Relaxed structures: Ag4Al5

In Ag4Al5, one Ag atom in 16 (site 1 of 2) was replaced by Li or Pd. All runs used one cell of 36 atoms, in which the atoms and the lattice relaxed.

Li substituting for Ag (site 1 of 2) in Ag4Al5 (P-1), 1 in 16, relaxed in r2SCAN:
36
Lattice="-5.0981 -2.8141 -6.7872 4.9262 -2.7321 -6.8299 0.0393 -5.8293 6.7956" pbc="T T T"
Al -0.925 -7.085 -9.102
Ag 1.602 -5.605 -9.064
Ag -0.913 -4.249 -9.046
Al -0.122 -11.346 -6.831
Al -0.096 -8.503 -6.811
Al -2.6 -7.087 -6.802
Al 2.39 -7.07 -6.815
Al -0.098 -5.654 -6.824
Al -2.609 -4.18 -6.797
Al 2.397 -4.175 -6.813
Al -0.081 -2.775 -6.809
Ag -1.746 -8.562 -4.597
Ag -1.777 -5.637 -4.609
Ag 3.25 -5.601 -4.616
Ag -4.303 -4.177 -4.584
Ag 0.709 -4.202 -4.581
Li 0.686 -9.95 -4.536
Al 0.725 -7.062 -4.525
Al -1.736 -2.784 -4.508
Al 3.233 -2.758 -4.54
Al -3.381 -8.632 -2.32
Al 1.625 -8.573 -2.286
Ag 4.168 -7.121 -2.285
Al -0.863 -4.334 -2.284
Ag -0.845 -7.183 -2.231
Ag -3.367 -5.773 -2.23
Ag 1.644 -5.722 -2.206
Ag 1.678 -2.838 -2.227
Ag -0.847 -1.453 -2.192
Al -2.57 -7.218 -0.008
Al 2.488 -7.175 -0.022
Al -0.039 -5.713 0.006
Al -0.023 -2.901 -0.002
Ag 0.793 -7.115 2.192
Ag -1.827 -5.81 2.235
Al 0.823 -4.282 2.268

Li substituting for Ag (site 1 of 2) in Ag4Al5 (P-1), 1 in 16, relaxed in PBEsol:
36
Lattice="-5.0829 -2.7949 -6.7439 4.9036 -2.7153 -6.7795 0.0452 -5.8297 6.7644" pbc="T T T"
Al -0.918 -7.07 -9.05
Ag 1.593 -5.586 -8.993
Ag -0.912 -4.229 -8.982
Al -0.125 -11.309 -6.768
Al -0.096 -8.476 -6.753
Al 2.379 -7.042 -6.76
Al -0.101 -5.628 -6.774
Al 2.387 -4.158 -6.762
Al -0.084 -2.759 -6.764
Al -2.593 -7.061 -6.749
Al -2.6 -4.164 -6.749
Ag -1.742 -8.53 -4.554
Ag -1.774 -5.616 -4.573
Ag 3.231 -5.578 -4.576
Ag -4.287 -4.156 -4.552
Li 0.678 -9.92 -4.485
Al 0.716 -7.023 -4.467
Ag 0.705 -4.18 -4.546
Al -1.737 -2.754 -4.462
Al 3.207 -2.73 -4.489
Al -3.36 -8.626 -2.307
Al 1.627 -8.566 -2.269
Ag 4.15 -7.108 -2.255
Al -0.853 -4.337 -2.279
Ag -0.842 -7.172 -2.203
Ag -3.35 -5.761 -2.209
Ag 1.64 -5.706 -2.18
Ag 1.667 -2.834 -2.205
Ag -0.843 -1.444 -2.177
Al -2.561 -7.201 0.002
Al 2.477 -7.155 -0.007
Al -0.038 -5.705 0.018
Al -0.023 -2.89 0.001
Ag 0.787 -7.103 2.19
Ag -1.812 -5.791 2.227
Al 0.813 -4.261 2.277

Pd substituting for Ag (site 1 of 2) in Ag4Al5 (P-1), 1 in 16, relaxed in r2SCAN:
36
Lattice="-5.1182 -2.7657 -6.7301 4.9836 -2.7031 -6.7909 0.0398 -5.8181 6.7766" pbc="T T T"
Al -0.91 -7.029 -9.015
Ag 1.64 -5.555 -8.967
Ag -0.878 -4.186 -8.952
Al 2.461 -4.084 -6.756
Al -0.09 -8.435 -6.719
Al -0.065 -5.638 -6.739
Al -2.582 -4.163 -6.749
Al -0.103 -2.743 -6.734
Pd 0.756 -9.798 -4.658
Ag 3.283 -5.518 -4.578
Ag 0.722 -4.185 -4.551
Ag -1.821 -8.462 -4.522
Al 0.751 -7.081 -4.485
Ag -1.775 -5.576 -4.546
Ag -4.304 -4.198 -4.513
Al -1.857 -2.69 -4.459
Al 3.399 -2.652 -4.508
Al 1.615 -8.619 -2.329
Al -0.843 -4.264 -2.278
Al -3.392 -8.577 -2.226
Ag -0.845 -7.116 -2.177
Ag 4.221 -7.084 -2.21
Ag 1.66 -5.743 -2.215
Ag 1.74 -2.838 -2.241
Ag -0.82 -1.45 -2.179
Ag -3.375 -5.74 -2.15
Al 2.471 -7.159 -0.029
Al -0.028 -5.667 0.011
Al -2.524 -4.266 0.021
Al 2.506 -4.275 -0.016
Al 0.014 -2.867 0
Al -5.049 -8.568 0.072
Al -2.581 -7.159 0.061
Ag 0.81 -7.109 2.206
Ag -1.715 -5.7 2.234
Al 0.82 -4.265 2.285

Pd substituting for Ag (site 1 of 2) in Ag4Al5 (P-1), 1 in 16, relaxed in PBEsol:
36
Lattice="-5.0914 -2.7441 -6.6863 4.9534 -2.6962 -6.7378 0.0542 -5.8342 6.7467" pbc="T T T"
Al -0.897 -7.025 -8.959
Ag 1.627 -5.546 -8.891
Ag -0.872 -4.164 -8.884
Al -0.08 -8.427 -6.658
Al -0.064 -5.621 -6.684
Al -2.564 -4.152 -6.696
Al 2.448 -4.076 -6.698
Al -0.106 -2.725 -6.685
Pd 0.757 -9.795 -4.599
Ag -1.799 -8.444 -4.48
Ag -1.762 -5.564 -4.506
Ag 3.266 -5.518 -4.536
Ag -4.276 -4.176 -4.481
Ag 0.727 -4.167 -4.516
Al 3.37 -2.633 -4.456
Al 0.746 -7.059 -4.424
Al -1.855 -2.66 -4.414
Al 1.624 -8.635 -2.307
Al -0.828 -4.272 -2.272
Al -3.352 -8.587 -2.21
Ag 4.202 -7.096 -2.175
Ag 1.659 -5.739 -2.187
Ag 1.73 -2.842 -2.217
Ag -0.814 -1.446 -2.162
Ag -0.835 -7.117 -2.148
Ag -3.348 -5.73 -2.128
Al 2.467 -7.161 -0.013
Al -0.018 -5.669 0.023
Al -2.506 -4.265 0.027
Al 2.501 -4.281 -0.003
Al 0.015 -2.866 0.004
Al -5.008 -8.566 0.084
Al -2.555 -7.152 0.068
Ag 0.814 -7.113 2.207
Ag -1.696 -5.697 2.226
Al 0.818 -4.257 2.296
